Crystal record: SrSiAs2 (I-42d)

This crystal was built from MgSiAs2 (I-42d) by replacing Mg by Sr.

How was it computed?
HSE06: hybrid DFT (VASP), gave the structure
r2SCAN: meta-GGA DFT (VASP), relaxed for itself
PET-MAD-S 1.6+D3(BJ): machine-learned potential, relaxed for itself

Computing times, on virtual CPUs of a shared Intel Xeon server
Method | k-points | One run
HSE06 (VASP) | 4×4×4 | not given
r2SCAN (VASP) | 6×6×6 | not given
rSCAN (GPAW) | 6×6×6 | 4.2 min on 2 CPUs
TM (VASP) | 6×6×6 | not given
DD-RSH-CAM (VASP) | 3×3×3 | not given
PET-MAD-S 1.6+D3(BJ) | n/a | under 1 s on 1 CPU
One run is the wall time to compute the 8-atom cell from scratch, at fixed geometry with those k-points, plus any analysis of its bands, orbitals and charges, which differs between methods. One run of DD-RSH-CAM (VASP) leaves out the run for its permittivity. Semilocal runs correct the energies, forces and stresses of HSE06 (VASP) for a coarse k-mesh, and a single run's time leaves them out.

The cell's proportions changed by 62% as it relaxed.

Where are the atoms?
The crystal is tetragonal (I-42d). Its primitive cell in JSON:
{"lattice_angstrom": [[-3.5422, 3.5422, 4.0478], [3.5422, -3.5422, 4.0478], [3.5422, 3.5422, -4.0478]], "species": ["Sr", "Sr", "Si", "Si", "As", "As", "As", "As"], "fractional": [[0.75, 0.25, 0.5], [0.0, 0.0, 0.0], [0.25, 0.75, 0.5], [0.5, 0.5, 0.0], [0.538, 0.625, 0.413], [0.375, 0.788, 0.913], [0.212, 0.125, 0.587], [0.875, 0.462, 0.087]]}

What does the calculation predict?
Property | HSE06 | r2SCAN | PET-MAD-S 1.6+D3(BJ)
Band gap (eV) | 1.45 | 1.15 | n/a
Formation energy (eV/atom) | −0.708 | −0.753 | −0.776
Volume per atom (Å³) | 25.39 | 25.49 | 24.86
Bulk modulus (GPa) | n/a | n/a | 53

In HSE06 the gap is indirect; the valence edge is mainly As p. PBEsol in the program VASP disagrees on the band gap, giving 0.61 eV. Local-orbital PBEsol in the program SIESTA disagrees on the band gap, giving 0.71 eV.

What is known of its stability?
At 0 K, PBEsol in the program VASP finds it unstable, with imaginary vibration at the zone centre (down to 30i cm⁻¹), though PBEsol in the program GPAW finds no imaginary vibration at the zone centre.